Relaxed structures: Cu2ZnSnSe4

The amount of Cr in Cu2ZnSnSe4 was varied, by putting it in place of one Sn atom in cells of 64 and 40 atoms. In each cell the atoms and the lattice relaxed.

Cr substituting for Sn in Cu2ZnSnSe4 (I-4), 12.5% Cr, spin-polarized, relaxed in r2SCAN:
{"group": "I-4", "cell": {"a": 11.363, "c": 22.693}, "sites": [["Cr", "2d", 0, 0.5, 0.75], ["Cu", "2a", 0, 0, 0], ["Cu", "2b", 0, 0, 0.5], ["Cu", "4f", 0, 0.5, 0.5002], ["Cu", "8g", 0.0005, 0.2495, 0.3752], ["Cu", "8g", 0.0033, 0.2527, 0.873], ["Cu", "8g", 0.246, 0.2523, 0.7513], ["Se", "8g", 0.1158, 0.1217, 0.9346], ["Se", "8g", 0.1159, 0.6207, 0.9346], ["Se", "8g", 0.1166, 0.6202, 0.4348], ["Se", "8g", 0.118, 0.1191, 0.4346], ["Se", "8g", 0.1215, 0.3746, 0.8106], ["Se", "8g", 0.1292, 0.8656, 0.8145], ["Se", "8g", 0.1301, 0.867, 0.3152], ["Se", "8g", 0.1307, 0.3655, 0.3149], ["Sn", "2c", 0, 0.5, 0.25], ["Sn", "4e", 0, 0, 0.2504], ["Sn", "8g", 0.2493, 0.2499, 0.5002], ["Zn", "8g", 0.0002, 0.2491, 0.1253], ["Zn", "8g", 0.0027, 0.7458, 0.6269]]}

Cr substituting for Sn in Cu2ZnSnSe4 (I-4), 12.5% Cr, spin-polarized, relaxed in PBEsol:
{"group": "I-4", "cell": {"a": 11.278, "c": 22.546}, "sites": [["Cr", "2d", 0, 0.5, 0.75], ["Cu", "2a", 0, 0, 0], ["Cu", "2b", 0, 0, 0.5], ["Cu", "4f", 0, 0.5, 0.5], ["Cu", "8g", 0.0006, 0.2492, 0.3751], ["Cu", "8g", 0.0028, 0.2529, 0.8726], ["Cu", "8g", 0.2458, 0.2522, 0.7513], ["Se", "8g", 0.1134, 0.1213, 0.934], ["Se", "8g", 0.1134, 0.6198, 0.9343], ["Se", "8g", 0.1145, 0.6195, 0.4344], ["Se", "8g", 0.1164, 0.1178, 0.434], ["Se", "8g", 0.1196, 0.3754, 0.8096], ["Se", "8g", 0.1303, 0.8632, 0.8147], ["Se", "8g", 0.1313, 0.8649, 0.3155], ["Se", "8g", 0.1319, 0.3633, 0.3153], ["Sn", "2c", 0, 0.5, 0.25], ["Sn", "4e", 0, 0, 0.2503], ["Sn", "8g", 0.2494, 0.2501, 0.5002], ["Zn", "8g", 0.0005, 0.2488, 0.1252], ["Zn", "8g", 0.0022, 0.7453, 0.6271]]}

Cr substituting for Sn in Cu2ZnSnSe4 (I-4), 20% Cr, spin-polarized, relaxed in r2SCAN:
{"group": "I-4", "cell": {"a": 12.677, "c": 11.328}, "sites": [["Cr", "2c", 0, 0.5, 0.25], ["Cu", "2b", 0, 0, 0.5], ["Cu", "2d", 0, 0.5, 0.75], ["Cu", "8g", 0.0967, 0.3009, 0.0053], ["Cu", "8g", 0.0996, 0.7974, 0.248], ["Se", "8g", 0.0413, 0.1504, 0.3793], ["Se", "8g", 0.0473, 0.6495, 0.1297], ["Se", "8g", 0.0498, 0.6407, 0.6183], ["Se", "8g", 0.0603, 0.1508, 0.8816], ["Se", "8g", 0.2425, 0.7512, 0.3802], ["Sn", "8g", 0.0987, 0.7992, 0.7497], ["Zn", "2a", 0, 0, 0], ["Zn", "8g", 0.101, 0.3039, 0.4956]]}

Cr substituting for Sn in Cu2ZnSnSe4 (I-4), 20% Cr, spin-polarized, relaxed in PBEsol:
{"group": "I-4", "cell": {"a": 12.572, "c": 11.249}, "sites": [["Cr", "2c", 0, 0.5, 0.25], ["Cu", "2b", 0, 0, 0.5], ["Cu", "2d", 0, 0.5, 0.75], ["Cu", "8g", 0.097, 0.3014, 0.0062], ["Cu", "8g", 0.1, 0.7976, 0.2481], ["Se", "8g", 0.0393, 0.1503, 0.3797], ["Se", "8g", 0.0462, 0.6483, 0.132], ["Se", "8g", 0.0498, 0.6386, 0.6171], ["Se", "8g", 0.0628, 0.1513, 0.8832], ["Se", "8g", 0.2412, 0.7514, 0.3809], ["Sn", "8g", 0.0979, 0.7993, 0.7497], ["Zn", "2a", 0, 0, 0], ["Zn", "8g", 0.101, 0.304, 0.4951]]}
